Relaxed structures: PdTe4

One point defect at a time was put into PdTe4: Pd vacancy; Te vacancy (4-fold site); H interstitial. The perfect cell has 30 atoms. Its lattice was held, and the atoms relaxed.

PdTe4 (P-1), relaxed in rVV10:
{"group": "P-1", "cell": {"a": 5.535, "b": 7.109, "c": 7.538, "alpha": 90.0, "beta": 90.0, "gamma": 90.0}, "sites": [["Pd", "1a", 0, 0, 0], ["Pd", "1f", 0.5, 0, 0.5], ["Te", "2i", 0.1791, 0.7032, 0.4989], ["Te", "2i", 0.2495, 0.2059, 0.7498], ["Te", "2i", 0.25, 0.2065, 0.2497], ["Te", "2i", 0.3209, 0.7028, 0.001]]}

A neutral Pd vacancy in PdTe4 (P-1), 30-atom cell, relaxed in rVV10:
{"group": "P-1", "cell": {"a": 9.01, "b": 9.352, "c": 11.747, "alpha": 76.21, "beta": 79.16, "gamma": 68.68}, "sites": [["Pd", "1c", 0, 0.5, 0], ["Pd", "2i", 0.3215, 0.8324, 0.6586], ["Pd", "2i", 0.3329, 0.3268, 0.6688], ["Te", "2i", 0.0245, 0.8081, 0.6634], ["Te", "2i", 0.0261, 0.4567, 0.7731], ["Te", "2i", 0.0741, 0.8159, 0.1983], ["Te", "2i", 0.1213, 0.1886, 0.0895], ["Te", "2i", 0.208, 0.8976, 0.8817], ["Te", "2i", 0.2153, 0.1531, 0.5737], ["Te", "2i", 0.236, 0.5429, 0.4657], ["Te", "2i", 0.3119, 0.5033, 0.9892], ["Te", "2i", 0.3592, 0.8042, 0.4265], ["Te", "2i", 0.3811, 0.1569, 0.3328], ["Te", "2i", 0.4124, 0.0982, 0.8707], ["Te", "2i", 0.4563, 0.513, 0.7466]]}

A neutral H interstitial in PdTe4 (P-1), 30-atom cell, relaxed in rVV10:
31
Lattice="0 -7.1092 -5.5348 -7.538 0 -5.5348 7.538 7.1092 -5.5348" pbc="T T T"
Te -0.031 2.11 -12.859
Te 1.905 -1.422 -12.475
Te -1.879 -1.43 -12.435
Pd 0.022 0.027 -11.07
Te -3.772 -2.053 -10.096
Te 3.821 -2.135 -10.124
Te 1.976 1.477 -9.831
Te 5.722 1.466 -9.721
Te -5.66 -5.6 -9.617
Te -1.75 1.462 -9.471
Te 0.062 -2.1 -9.332
Te 0.008 5.016 -9.301
Pd 3.812 0.011 -8.386
Pd -3.728 -0.031 -8.239
H 3.84 3.343 -7.921
Te 0.147 2.07 -7.359
Te 0.062 -4.988 -7.298
Te -1.81 -1.533 -6.951
Te 1.921 -1.438 -6.984
Te 5.729 5.696 -6.978
Te -5.587 -1.51 -6.835
Te 3.733 2.167 -6.678
Te -3.68 -4.963 -6.6
Te -3.722 2.128 -6.519
Pd 0.023 -0.015 -5.557
Pd -7.468 0.011 -5.537
Te -3.727 -2.108 -4.542
Te -1.919 1.474 -4.297
Te 1.791 1.402 -3.935
Te 0.047 -2.113 -3.778
Pd -3.735 0.024 -2.808
